Crystal record: CaYRh2 (P4/mmm)

The starting structure is a calculated one from the Alexandria database (agm003191813).

How was it computed?
Structure relaxed by r2SCAN in our DFT code. Also run on that structure: the hybrid HSE03 (our DFT code). Relaxed separately: PBEsol (our DFT code) and the machine-learned potential PET-OMat-S.

Computing times, on virtual CPUs of a shared Intel Xeon server
Method | k-points | One run
r2SCAN (our DFT code) | 12×12×6 | 80 s on 1 CPU
r2SCAN (VASP) | 12×12×6 | not given
PBEsol (our DFT code) | 12×12×6 | 41 s on 1 CPU
TM (VASP) | 12×12×6 | not given
r2SCAN+D3(BJ)-ATM (our DFT code) | 12×12×6 | 47 s on 1 CPU
HSE06 (our DFT code) | 11×11×6 | 2.1 min on 6 CPUs
HSE03 (our DFT code) | 11×11×6 | 1.9 min on 6 CPUs
PET-OMat-S | n/a | under 1 s on 1 CPU
One run is the wall time to compute the 4-atom cell from scratch, at fixed geometry with those k-points, plus any analysis of its bands, orbitals and charges, which differs between methods.

The Fermi velocity is from interpolated bands, which at times puts it 10 to 20% too low. HSE03 tends to make a metal's bands too wide and its moments too large, so a GGA is often nearer to measurement. HSE03 is the screened hybrid HSE with about the range that was first printed for it, which is shorter than HSE06's. The density of states is a broadened average over interpolated bands, and can be 20% or more from the value at the Fermi level itself.

Where are the atoms?
The crystal is tetragonal, P4/mmm (No. 123), with a = 3.402 Å, c = 6.859 Å. Its sites are Ca 1a (0, 0, 0); Y 1b (0, 0, 1/2); Rh 2h (1/2, 1/2, 0.265).

What does the calculation predict?
Formation energy (eV/atom): r2SCAN gives −0.639, PBEsol gives −0.555, PET-OMat-S gives −0.596
Volume per atom (Å³): r2SCAN gives 19.85, PBEsol gives 19.28, PET-OMat-S gives 20.26
Bulk modulus (GPa): PBEsol gives 92, PET-OMat-S gives 79
Density of states at E_F (states/eV per atom): r2SCAN gives 0.35, PBEsol gives 0.37, HSE03 gives 0.35
Shear modulus (GPa): PBEsol gives 38, PET-OMat-S gives 36
Debye temperature from elasticity (K): PBEsol gives 285, PET-OMat-S gives 279
Highest phonon at Γ (cm⁻¹): PBEsol gives 246, PET-OMat-S gives 231
Mean Fermi velocity (10⁵ m/s): r2SCAN gives 8.1, PBEsol gives 7.6, HSE03 gives 7.1

It has no band gap in r2SCAN. It has none in HSE06 or HSE03 either.

What is known of its stability?
At 0 K, PBEsol finds no imaginary vibration at the zone centre.